Relaxed structures: Ti2Se3Te

In Ti2Se3Te, one Se atom in 12 (site 3 of 3) was replaced by As or I. All runs used one cell of 24 atoms, in which the atoms and the lattice relaxed.

Ti2Se3Te (P3m1), relaxed in rev-vdW-DF2 (VASP):
{"group": "P3m1", "cell": {"a": 3.538, "c": 12.858}, "sites": [["Se", "1a", 0, 0, 0.3831], ["Se", "1c", "2/3", "1/3", 0.6206], ["Se", "1c", "2/3", "1/3", 0.8688], ["Te", "1a", 0, 0, 0.1169], ["Ti", "1a", 0, 0, 0.7444], ["Ti", "1c", "2/3", "1/3", 0.2663]]}

As substituting for Se (site 3 of 3) in Ti2Se3Te (P3m1), 1 in 12, relaxed in rev-vdW-DF2 (VASP):
{"group": "P3m1", "cell": {"a": 7.148, "c": 12.762}, "sites": [["As", "1c", "2/3", "1/3", 0.6515], ["Se", "1a", 0, 0, 0.1294], ["Se", "1a", 0, 0, 0.3774], ["Se", "3d", 0.0003, 0.5002, 0.379], ["Se", "3d", 0.1634, 0.3269, 0.6127], ["Se", "3d", 0.5014, 0.0027, 0.1299], ["Te", "1c", "2/3", "1/3", 0.8616], ["Te", "3d", 0.1669, 0.3338, 0.8877], ["Ti", "1a", 0, 0, 0.7343], ["Ti", "1c", "2/3", "1/3", 0.2572], ["Ti", "3d", 0.0376, 0.5188, 0.7335], ["Ti", "3d", 0.1666, 0.3331, 0.2535]]}

I substituting for Se (site 3 of 3) in Ti2Se3Te (P3m1), 1 in 12, relaxed in rev-vdW-DF2 (VASP):
{"group": "P3m1", "cell": {"a": 7.095, "c": 13.077}, "sites": [["I", "1c", "2/3", "1/3", 0.6007], ["Se", "1a", 0, 0, 0.1305], ["Se", "1a", 0, 0, 0.375], ["Se", "3d", 0.0015, 0.5008, 0.3739], ["Se", "3d", 0.1666, 0.3332, 0.6231], ["Se", "3d", 0.5002, 0.0004, 0.1301], ["Te", "1c", "2/3", "1/3", 0.8781], ["Te", "3d", 0.1663, 0.3326, 0.8871], ["Ti", "1a", 0, 0, 0.7363], ["Ti", "1c", "2/3", "1/3", 0.2508], ["Ti", "3d", 0.0122, 0.5061, 0.7425], ["Ti", "3d", 0.1664, 0.3329, 0.2528]]}
